Relaxed structures: GeO2

Films of GeO2 with (001) faces were cut to different thicknesses. Each has the bulk's composition, and bare surfaces. The in-plane lattice was held at the bulk's, and all atoms relaxed.

The (001) surface of GeO2 (P41212), 5.5 Å film, relaxed in PBE (Quantum ESPRESSO):
9
Lattice="5.093 0 0 0 5.093 0 0 0 17.282" pbc="T T F"
O 3.119 1.147 6.02
Ge 1.916 1.692 6.992
O 1.373 3.366 7.176
O 1.042 0.874 8.307
Ge 0.862 4.231 8.641
O 4.219 4.052 8.975
O 1.727 3.72 10.106
Ge 3.401 3.177 10.29
O 3.946 1.974 11.262

The (001) surface of GeO2 (P41212), 7.3 Å film, relaxed in PBE (Quantum ESPRESSO):
12
Lattice="5.093 0 0 0 5.093 0 0 0 19.1103" pbc="T T F"
O 3.217 1.054 6.127
Ge 1.987 1.613 7.056
O 1.432 3.287 7.196
O 1.008 0.797 8.296
Ge 0.857 4.15 8.627
O 4.231 3.883 8.961
O 1.685 3.757 10.15
Ge 3.403 3.489 10.483
O 3.555 1.749 10.814
O 3.979 4.353 11.914
Ge 4.534 0.934 12.055
O 0.67 1.493 12.983

The (001) surface of GeO2 (P41212), 9.1 Å film, relaxed in PBE (Quantum ESPRESSO):
15
Lattice="5.093 0 0 0 5.093 0 0 0 20.9386" pbc="T T F"
O 3.294 1.075 6.126
Ge 2.058 1.623 7.054
O 1.483 3.292 7.19
O 1.099 0.801 8.304
Ge 0.93 4.158 8.629
O 4.299 3.913 8.966
O 1.753 3.708 10.136
Ge 3.478 3.478 10.469
O 3.708 1.753 10.802
O 3.913 4.299 11.972
Ge 4.158 0.93 12.309
O 0.801 1.099 12.634
O 3.292 1.483 13.748
Ge 1.623 2.058 13.884
O 1.075 3.294 14.812
